Relaxed structures: MgCdTe2

In MgCdTe2, one Cd atom in 7 was replaced by Al, V or Ga. All runs used one cell of 28 atoms, in which the atoms and the lattice relaxed.

MgCdTe2 (R3m), relaxed in PBE (VASP):
{"group": "R3m", "cell": {"a": 4.648, "c": 22.693}, "sites": [["Cd", "3a", 0, 0, 0.9995], ["Mg", "3a", 0, 0, 0.5008], ["Te", "3a", 0, 0, 0.3766], ["Te", "3a", 0, 0, 0.8731]]}

Al substituting for Cd in MgCdTe2 (R3m), 1 in 7, relaxed in PBE (VASP):
{"group": "R3", "cell": {"a": 12.299, "c": 22.642}, "sites": [["Al", "3a", 0, 0, 0.0019], ["Cd", "9b", 0.0515, 0.2389, 0.6655], ["Cd", "9b", 0.1401, 0.712, 0.0002], ["Mg", "3a", 0, 0, 0.4997], ["Mg", "9b", 0.047, 0.2348, 0.1665], ["Mg", "9b", 0.1436, 0.7158, 0.502], ["Te", "3a", 0, 0, 0.3758], ["Te", "3a", 0, 0, 0.8814], ["Te", "9b", 0.0449, 0.2378, 0.5384], ["Te", "9b", 0.0452, 0.2264, 0.0405], ["Te", "9b", 0.1422, 0.7145, 0.8728], ["Te", "9b", 0.147, 0.7174, 0.3778]]}

V substituting for Cd in MgCdTe2 (R3m), 1 in 7, spin-polarized, relaxed in PBE (VASP):
{"group": "R3", "cell": {"a": 12.205, "c": 22.793}, "sites": [["Cd", "9b", 0.052, 0.2437, 0.6663], ["Cd", "9b", 0.1442, 0.7202, 0.0005], ["Mg", "3a", 0, 0, 0.5011], ["Mg", "9b", 0.0474, 0.2361, 0.1677], ["Mg", "9b", 0.1422, 0.7151, 0.4995], ["Te", "3a", 0, 0, 0.3771], ["Te", "3a", 0, 0, 0.8723], ["Te", "9b", 0.0434, 0.2215, 0.0437], ["Te", "9b", 0.0469, 0.2386, 0.5402], ["Te", "9b", 0.1423, 0.715, 0.8746], ["Te", "9b", 0.1448, 0.7178, 0.3762], ["V", "3a", 0, 0, 0.9933]]}

Ga substituting for Cd in MgCdTe2 (R3m), 1 in 7, spin-polarized, relaxed in PBE (VASP):
{"group": "R3", "cell": {"a": 12.307, "c": 22.669}, "sites": [["Cd", "9b", 0.0469, 0.8088, 0.667], ["Cd", "9b", 0.1438, 0.4283, 0.0006], ["Ga", "3a", 0, 0, 0.9993], ["Mg", "3a", 0, 0, 0.4994], ["Mg", "9b", 0.0478, 0.8098, 0.1656], ["Mg", "9b", 0.1433, 0.4289, 0.4993], ["Te", "3a", 0, 0, 0.1244], ["Te", "3a", 0, 0, 0.6238], ["Te", "9b", 0.0479, 0.8095, 0.7937], ["Te", "9b", 0.0485, 0.8106, 0.2899], ["Te", "9b", 0.1424, 0.4285, 0.1272], ["Te", "9b", 0.1455, 0.4316, 0.6243]]}
